Crystal record: MgCu5S3Se3 (P3m1)

MgCu5S3Se3 was derived from MgZn5S3Se3 (P3m1; itself made from ZnS by substitution) by replacing Zn by Cu.

Structure relaxed by r2SCAN in the program VASP. Relaxed separately: PBEsol (VASP) and the machine-learned potential PET-MAD-S 1.6.

Computing times, on virtual CPUs of a shared server
Method | k-points | One run
r2SCAN (VASP) | 9×9×2 | 3.1 min on 8 CPUs
PBEsol (VASP) | 9×9×2 | 2.8 min on 2 CPUs
PET-MAD-S 1.6 | n/a | under 1 s on 1 CPU
One run is the wall time to compute the 12-atom cell from scratch, at fixed geometry with those k-points, plus any analysis of its bands, orbitals and charges, which differs between methods.

The density of states is a broadened average over interpolated bands, and can be 20% or more from the value at the Fermi level itself. The formation energy's elemental references include the S8 molecule.

The crystal is trigonal (P3m1). Its primitive cell in POSCAR format:
MgCu5S3Se3
1.0
3.7872 0 0
-1.8936 3.2798 0
0 0 18.8748
Mg S Cu Se
1 3 5 3
Direct
0 0 0.6639
0.6667 0.3333 0.9669
0.6667 0.3333 0.2909
0.3333 0.6667 0.6151
0.6667 0.3333 0.8486
0 0 0.3218
0.6667 0.3333 0.1738
0.3333 0.6667 0.4956
0.3333 0.6667 0.9986
0 0 0.4477
0 0 0.8013
0.3333 0.6667 0.1257

At 0 K, PET-MAD-S 1.6 finds no imaginary vibration in a supercell of 48 atoms.

Method | Formation energy (eV/atom) | Volume per atom (Å³) | Bulk modulus (GPa) | Density of states within 0.4 eV of E_F (states/eV per atom)
r2SCAN | −0.428 | 19.54 | n/a | 0.69
PBEsol | −0.326 | 19.16 | n/a | 0.68
PET-MAD-S 1.6 | −0.443 | 19.49 | 76 | n/a

It has no band gap in r2SCAN, and the states at the Fermi level are mainly Cu d and Se p.